Relaxed structures: Pb2SnTiO6

In Pb2SnTiO6, every Pb atom was replaced by Sr or Ba. Each began in the structure of Pb2SnTiO6, and the atoms and the lattice relaxed within its symmetry.

Ba2SnTiO6 (P4/mmm), held on the lattice of Pb2SnTiO6, relaxed in PBEsol (VASP):
{"group": "P4/mmm", "cell": {"a": 4.01, "c": 7.967}, "sites": [["Ba", "2g", 0, 0, 0.2429], ["O", "2e", 0, 0.5, 0.5], ["O", "2f", 0, 0.5, 0], ["O", "2h", 0.5, 0.5, 0.2409], ["Sn", "1d", 0.5, 0.5, 0.5], ["Ti", "1c", 0.5, 0.5, 0]]}
